ReSSe (F-43m)

ReSSe was derived from ReSTe (F-43m) by replacing Te by Se.

How was it computed?
r2SCAN: meta-GGA DFT (VASP), gave the structure
HSE06: hybrid DFT (VASP), at the r2SCAN geometry
PBEsol: plane-wave DFT (VASP), relaxed for itself
PET-MAD-S 1.6: machine-learned potential, relaxed for itself

Computing times, on virtual CPUs of a shared Intel Xeon server
Method | k-points | One run
r2SCAN (VASP) | 5×5×5 | not given
r2SCAN (GPAW) | 5×5×5 | 3.4 min on 2 CPUs
PBEsol (VASP) | 5×5×5 | not given
rSCAN (VASP) | 5×5×5 | not given
TASK (VASP) | 5×5×5 | not given
HSE06 (VASP) | 6×6×6 | not given
HSE12 (VASP) | 3×3×3 | not given
PET-MAD-S 1.6 | n/a | under 1 s on 1 CPU
One run is the wall time to compute the 12-atom cell from scratch, at fixed geometry with those k-points, plus any analysis of its bands, orbitals and charges, which differs between methods. HSE06 (VASP) takes its exact exchange from every second k-point along each axis.

Spin-orbit coupling is left out of the properties listed below, though the crystal holds Re. The formation energy's elemental references include the S8 molecule.

Where are the atoms?
data_ReSSe
_symmetry_space_group_name_H-M 'F-43m'
_symmetry_Int_Tables_number 216
_cell_length_a 9.704
_cell_length_b 9.704
_cell_length_c 9.704
_cell_angle_alpha 90
_cell_angle_beta 90
_cell_angle_gamma 90
loop_
_atom_site_label
_atom_site_fract_x
_atom_site_fract_y
_atom_site_fract_z
S1 0.1335 0.1335 0.8665
Se1 0.1294 0.1294 0.3706
Re1 0.102 0.102 0.102

What does the calculation predict?
Property | r2SCAN | HSE06 | PBEsol | PET-MAD-S 1.6
Band gap (eV) | 0.59 | 1.03 | 0.40 | n/a
Formation energy (eV/atom) | −0.560 | n/a | −0.527 | −0.619
Volume per atom (Å³) | 19.03 | n/a | 18.50 | 18.92
Bulk modulus (GPa) | n/a | n/a | n/a | 96
Harmonic-mean electron mass (m_e) | 0.420 | n/a | 0.426 | n/a
Harmonic-mean hole mass (m_e) | 0.53 | n/a | 0.52 | n/a

In r2SCAN the gap is indirect; the valence edge is mainly Se p and Re d; the conduction edge is mainly Re d.

What is known of its stability?
At 0 K, PET-MAD-S 1.6 finds no imaginary vibration at the zone centre.